Computed properties of IrNiGe2 (P21/m)

This crystal was built from PtNiGe2 (P21/m; itself made from NiGe by substitution) by replacing Pt by Ir.

The geometry is from PBEsol (VASP, 500 eV cutoff) under symmetry constraints. Values from the machine-learned potential PET-OMat-S follow a separate relaxation.

Computing times, on virtual CPUs of a shared server
Method | k-points | One run
PBEsol (VASP) | 7×11×7 | 4 min on 2 CPUs
r2SCAN+rVV10 (VASP) | 7×11×7 | 7.3 min on 6 CPUs
PET-OMat-S | n/a | under 1 s on 1 CPU
One run is the wall time to compute the 8-atom cell from scratch, at fixed geometry with those k-points, plus any analysis of its bands, orbitals and charges, which differs between methods.

The density of states is a broadened average over interpolated bands, and can be 20% or more from the value at the Fermi level itself. The properties listed below are for a state with no moment on Ni.

The crystal is monoclinic, P21/m (No. 11), with a = 5.265 Å, b = 3.604 Å, c = 6.107 Å, β = 90.1°. Its sites are Ni 2e (0.008, 3/4, 0.208); Ge 2e (0.301, 1/4, 0.080), 2e (0.814, 1/4, 0.407); Ir 2e (0.498, 1/4, 0.700).

Method | Formation energy (eV/atom) | Volume per atom (Å³) | Bulk modulus (GPa) | Density of states at E_F (states/eV per atom)
PBEsol | −0.373 | 14.48 | n/a | 0.28
PET-OMat-S | −0.318 | 15.04 | 146 | n/a

It has no band gap in PBEsol, and the states at the Fermi level are mainly Ni d and Ir d.

At 0 K, PET-OMat-S finds no imaginary vibration in a supercell of 64 atoms.